Crystal record: Ru7Ni (Im-3m)

The starting structure is that of Fe7Co (Im-3m), with Co replaced by Ni and Fe replaced by Ru.

We optimised the atoms and lattice with plane-wave PBE in Quantum ESPRESSO, keeping the symmetry. For comparison we relaxed it with the machine-learned potential MACE-MPA-0.

Computing times, on virtual CPUs of a shared server
Method | k-points | One run
PBE (Quantum ESPRESSO) | 9×9×9 | 2.4 min on 8 CPUs
MACE-MPA-0 | n/a | under 1 s on 1 CPU
One run is the wall time to compute the 8-atom cell from scratch, at fixed geometry with those k-points, plus any analysis of its bands, orbitals and charges, which differs between methods.

A machine-learned potential finds that this structure, once disturbed, distorts and gains at least 499 meV per atom. The density of states is a broadened average over interpolated bands, and can be 20% or more from the value at the Fermi level itself. The properties listed below are for a state without spin. A further run found that under PBE a magnetic state lies lower, so the missing moment comes from the set-up and isn't that functional's prediction.

data_Ru7Ni
_symmetry_space_group_name_H-M 'Im-3m'
_symmetry_Int_Tables_number 229
_cell_length_a 6.05
_cell_length_b 6.05
_cell_length_c 6.05
_cell_angle_alpha 90
_cell_angle_beta 90
_cell_angle_gamma 90
loop_
_atom_site_label
_atom_site_fract_x
_atom_site_fract_y
_atom_site_fract_z
Ni1 0 0 0
Ru1 0 0 0.5
Ru2 0.25 0.25 0.25

Property | Method and value
Formation energy (eV/atom) | PBE gives 0.565, MACE-MPA-0 gives 0.548
Volume per atom (Å³) | PBE gives 13.84, MACE-MPA-0 gives 14.00
Density of states at E_F (states/eV per atom) | PBE gives 2.08

It has no band gap in PBE, and the states at the Fermi level are mainly Ru d.

At 0 K, MACE-MPA-0 finds it unstable against strain. In PBE it is unstable against its elements, as long as it has no moment.